Relaxed structures: BiSbTe3

In BiSbTe3, every Te atom was replaced by S or Se. Each began in the structure of BiSbTe3, and the atoms and the lattice relaxed within its symmetry.

BiSbTe3 (Cm), unstable to distortion according to a learned potential, relaxed in PBE+D3(BJ) (VASP):
{"group": "Cm", "cell": {"a": 15.371, "b": 4.278, "c": 9.685, "beta": 94.12}, "sites": [["Bi", "2a", 0.2723, 0.5, 0.7965], ["Bi", "2a", 0.4801, 0.5, 0.2075], ["Sb", "2a", 0.0237, 0, 0.7913], ["Sb", "2a", 0.2283, 0, 0.1992], ["Te", "2a", 0.0742, 0.5, 0.3747], ["Te", "2a", 0.1337, 0.5, 0.9974], ["Te", "2a", 0.1705, 0, 0.622], ["Te", "2a", 0.3239, 0.5, 0.3729], ["Te", "2a", 0.3635, 0, 0.0069], ["Te", "2a", 0.4297, 0, 0.6316]]}

BiSbTe3 (Cm), unstable to distortion according to a learned potential, relaxed in PBE+D3 (CP2K):
{"group": "Cm", "cell": {"a": 15.802, "b": 4.36, "c": 9.878, "beta": 95.34}, "sites": [["Bi", "2a", 0.2689, 0.5, 0.8016], ["Bi", "2a", 0.4771, 0.5, 0.2128], ["Sb", "2a", 0.0259, 0, 0.7858], ["Sb", "2a", 0.2314, 0, 0.1944], ["Te", "2a", 0.0715, 0.5, 0.373], ["Te", "2a", 0.1356, 0.5, 0.998], ["Te", "2a", 0.1707, 0, 0.6252], ["Te", "2a", 0.3241, 0.5, 0.3703], ["Te", "2a", 0.3625, 0, 0.0066], ["Te", "2a", 0.4324, 0, 0.6325]]}

BiSbS3 (Cm), relaxed in PBE+D3(BJ) (VASP):
{"group": "Cm", "cell": {"a": 14.24, "b": 3.848, "c": 8.86, "beta": 94.11}, "sites": [["Bi", "2a", 0.2684, 0.5, 0.7928], ["Bi", "2a", 0.4826, 0.5, 0.2046], ["S", "2a", 0.0668, 0.5, 0.3608], ["S", "2a", 0.1431, 0.5, 0.9946], ["S", "2a", 0.1624, 0, 0.6363], ["S", "2a", 0.3282, 0.5, 0.3551], ["S", "2a", 0.3534, 0, 0.0079], ["S", "2a", 0.4379, 0, 0.651], ["Sb", "2a", 0.0241, 0, 0.7961], ["Sb", "2a", 0.2331, 0, 0.2008]]}

BiSbS3 (Cm), relaxed in PBE+D3 (CP2K):
{"group": "Cm", "cell": {"a": 14.72, "b": 3.905, "c": 8.862, "beta": 94.88}, "sites": [["Bi", "2a", 0.2671, 0.5, 0.7918], ["Bi", "2a", 0.4779, 0.5, 0.2077], ["S", "2a", 0.0635, 0.5, 0.3597], ["S", "2a", 0.1466, 0.5, 0.9948], ["S", "2a", 0.1635, 0, 0.6343], ["S", "2a", 0.3277, 0.5, 0.3587], ["S", "2a", 0.3511, 0, 0.008], ["S", "2a", 0.4418, 0, 0.6502], ["Sb", "2a", 0.0272, 0, 0.7933], ["Sb", "2a", 0.2337, 0, 0.2015]]}

BiSbSe3 (Cm), unstable to distortion according to a learned potential, relaxed in PBE+D3(BJ) (VASP):
{"group": "Cm", "cell": {"a": 14.608, "b": 4.002, "c": 9.174, "beta": 93.84}, "sites": [["Bi", "2a", 0.2698, 0.5, 0.793], ["Bi", "2a", 0.4819, 0.5, 0.2069], ["Sb", "2a", 0.024, 0, 0.7933], ["Sb", "2a", 0.2315, 0, 0.2013], ["Se", "2a", 0.0704, 0.5, 0.369], ["Se", "2a", 0.1378, 0.5, 0.9962], ["Se", "2a", 0.1658, 0, 0.6266], ["Se", "2a", 0.3265, 0.5, 0.366], ["Se", "2a", 0.3587, 0, 0.0068], ["Se", "2a", 0.4335, 0, 0.6409]]}

BiSbSe3 (Cm), unstable to distortion according to a learned potential, relaxed in PBE+D3 (CP2K):
{"group": "Cm", "cell": {"a": 15.002, "b": 4.067, "c": 9.358, "beta": 94.99}, "sites": [["Bi", "2a", 0.2678, 0.5, 0.7981], ["Bi", "2a", 0.4785, 0.5, 0.212], ["Sb", "2a", 0.0264, 0, 0.7889], ["Sb", "2a", 0.233, 0, 0.1957], ["Se", "2a", 0.0671, 0.5, 0.3683], ["Se", "2a", 0.1401, 0.5, 0.9952], ["Se", "2a", 0.1672, 0, 0.6305], ["Se", "2a", 0.3256, 0.5, 0.362], ["Se", "2a", 0.3577, 0, 0.0072], ["Se", "2a", 0.4367, 0, 0.642]]}
